Relaxed structures: CaZn4Se4Te

Shear strain was applied to CaZn4Se4Te between [100] and [010]. The strain is the decrease of the right angle between them, in hundredths of a radian. Indices refer to the conventional cell of the ordered crystal (Imm2). Only the atoms relaxed in the strained cells.

CaZn4Se4Te (Imm2), relaxed in LDA (SIESTA):
{"group": "Imm2", "cell": {"a": 4.127, "b": 4.132, "c": 29.692}, "sites": [["Ca", "2a", 0, 0, 0.7966], ["Se", "2b", 0, 0.5, 0.0551], ["Se", "2b", 0, 0.5, 0.2352], ["Se", "2b", 0, 0.5, 0.6448], ["Se", "2b", 0, 0.5, 0.858], ["Te", "2b", 0, 0.5, 0.4568], ["Zn", "2a", 0, 0, 0.0099], ["Zn", "2a", 0, 0, 0.1897], ["Zn", "2a", 0, 0, 0.4039], ["Zn", "2a", 0, 0, 0.6001]]}

CaZn4Se4Te (Imm2), +1.5% shear strain between [100] and [010], relaxed in r2SCAN (our DFT code):
{"group": "C2", "cell": {"a": 5.846, "b": 30.07, "c": 4.163, "beta": 134.54}, "sites": [["Ca", "2a", 0, 0.7968, 0], ["Se", "2b", 0, 0.1445, 0.5], ["Se", "2b", 0, 0.359, 0.5], ["Se", "2b", 0, 0.5548, 0.5], ["Se", "2b", 0, 0.7346, 0.5], ["Te", "2b", 0, 0.9571, 0.5], ["Zn", "2a", 0, 0.0096, 0], ["Zn", "2a", 0, 0.1894, 0], ["Zn", "2a", 0, 0.4046, 0], ["Zn", "2a", 0, 0.5998, 0]]}

CaZn4Se4Te (Imm2), +1.5% shear strain between [100] and [010], relaxed in PBEsol (our DFT code):
{"group": "C2", "cell": {"a": 5.802, "b": 29.898, "c": 4.132, "beta": 134.54}, "sites": [["Ca", "2a", 0, 0.7968, 0], ["Se", "2b", 0, 0.1445, 0.5], ["Se", "2b", 0, 0.3591, 0.5], ["Se", "2b", 0, 0.5547, 0.5], ["Se", "2b", 0, 0.7346, 0.5], ["Te", "2b", 0, 0.957, 0.5], ["Zn", "2a", 0, 0.0095, 0], ["Zn", "2a", 0, 0.1895, 0], ["Zn", "2a", 0, 0.4045, 0], ["Zn", "2a", 0, 0.5998, 0]]}

CaZn4Se4Te (Imm2), +1.5% shear strain between [100] and [010], relaxed in LDA (SIESTA):
{"group": "C2", "cell": {"a": 5.797, "b": 29.687, "c": 4.127, "beta": 134.53}, "sites": [["Ca", "2a", 0, 0.7966, 0], ["Se", "2b", 0, 0.1448, 0.5], ["Se", "2b", 0, 0.358, 0.5], ["Se", "2b", 0, 0.5551, 0.5], ["Se", "2b", 0, 0.7352, 0.5], ["Te", "2b", 0, 0.9568, 0.5], ["Zn", "2a", 0, 0.0099, 0], ["Zn", "2a", 0, 0.1897, 0], ["Zn", "2a", 0, 0.4039, 0], ["Zn", "2a", 0, 0.6001, 0]]}

CaZn4Se4Te (Imm2), +3% shear strain between [100] and [010], relaxed in r2SCAN (our DFT code):
{"group": "C2", "cell": {"a": 5.802, "b": 30.07, "c": 4.164, "beta": 134.11}, "sites": [["Ca", "2a", 0, 0.7968, 0], ["Se", "2b", 0, 0.1445, 0.5], ["Se", "2b", 0, 0.359, 0.5], ["Se", "2b", 0, 0.5548, 0.5], ["Se", "2b", 0, 0.7346, 0.5], ["Te", "2b", 0, 0.957, 0.5], ["Zn", "2a", 0, 0.0096, 0], ["Zn", "2a", 0, 0.1894, 0], ["Zn", "2a", 0, 0.4046, 0], ["Zn", "2a", 0, 0.5998, 0]]}

CaZn4Se4Te (Imm2), +3% shear strain between [100] and [010], relaxed in PBEsol (our DFT code):
{"group": "C2", "cell": {"a": 5.759, "b": 29.898, "c": 4.132, "beta": 134.11}, "sites": [["Ca", "2a", 0, 0.7968, 0], ["Se", "2b", 0, 0.1445, 0.5], ["Se", "2b", 0, 0.3591, 0.5], ["Se", "2b", 0, 0.5547, 0.5], ["Se", "2b", 0, 0.7346, 0.5], ["Te", "2b", 0, 0.957, 0.5], ["Zn", "2a", 0, 0.0095, 0], ["Zn", "2a", 0, 0.1895, 0], ["Zn", "2a", 0, 0.4045, 0], ["Zn", "2a", 0, 0.5998, 0]]}

CaZn4Se4Te (Imm2), +3% shear strain between [100] and [010], relaxed in LDA (SIESTA):
{"group": "C2", "cell": {"a": 5.753, "b": 29.687, "c": 4.128, "beta": 134.1}, "sites": [["Ca", "2a", 0, 0.7966, 0], ["Se", "2b", 0, 0.1448, 0.5], ["Se", "2b", 0, 0.358, 0.5], ["Se", "2b", 0, 0.555, 0.5], ["Se", "2b", 0, 0.7352, 0.5], ["Te", "2b", 0, 0.9568, 0.5], ["Zn", "2a", 0, 0.0098, 0], ["Zn", "2a", 0, 0.1897, 0], ["Zn", "2a", 0, 0.4039, 0], ["Zn", "2a", 0, 0.6001, 0]]}

CaZn4Se4Te (Imm2), +4.5% shear strain between [100] and [010], relaxed in r2SCAN (our DFT code):
{"group": "C2", "cell": {"a": 5.758, "b": 30.07, "c": 4.164, "beta": 133.68}, "sites": [["Ca", "2a", 0, 0.7968, 0], ["Se", "2b", 0, 0.1445, 0.5], ["Se", "2b", 0, 0.3589, 0.5], ["Se", "2b", 0, 0.5548, 0.5], ["Se", "2b", 0, 0.7346, 0.5], ["Te", "2b", 0, 0.957, 0.5], ["Zn", "2a", 0, 0.0096, 0], ["Zn", "2a", 0, 0.1894, 0], ["Zn", "2a", 0, 0.4045, 0], ["Zn", "2a", 0, 0.5998, 0]]}

CaZn4Se4Te (Imm2), +4.5% shear strain between [100] and [010], relaxed in PBEsol (our DFT code):
{"group": "C2", "cell": {"a": 5.715, "b": 29.898, "c": 4.133, "beta": 133.68}, "sites": [["Ca", "2a", 0, 0.7968, 0], ["Se", "2b", 0, 0.1445, 0.5], ["Se", "2b", 0, 0.3591, 0.5], ["Se", "2b", 0, 0.5547, 0.5], ["Se", "2b", 0, 0.7346, 0.5], ["Te", "2b", 0, 0.957, 0.5], ["Zn", "2a", 0, 0.0095, 0], ["Zn", "2a", 0, 0.1896, 0], ["Zn", "2a", 0, 0.4045, 0], ["Zn", "2a", 0, 0.5998, 0]]}

CaZn4Se4Te (Imm2), +4.5% shear strain between [100] and [010], relaxed in LDA (SIESTA):
{"group": "C2", "cell": {"a": 5.709, "b": 29.687, "c": 4.128, "beta": 133.67}, "sites": [["Ca", "2a", 0, 0.7966, 0], ["Se", "2b", 0, 0.1448, 0.5], ["Se", "2b", 0, 0.358, 0.5], ["Se", "2b", 0, 0.555, 0.5], ["Se", "2b", 0, 0.7352, 0.5], ["Te", "2b", 0, 0.9568, 0.5], ["Zn", "2a", 0, 0.0098, 0], ["Zn", "2a", 0, 0.1898, 0], ["Zn", "2a", 0, 0.4038, 0], ["Zn", "2a", 0, 0.6001, 0]]}
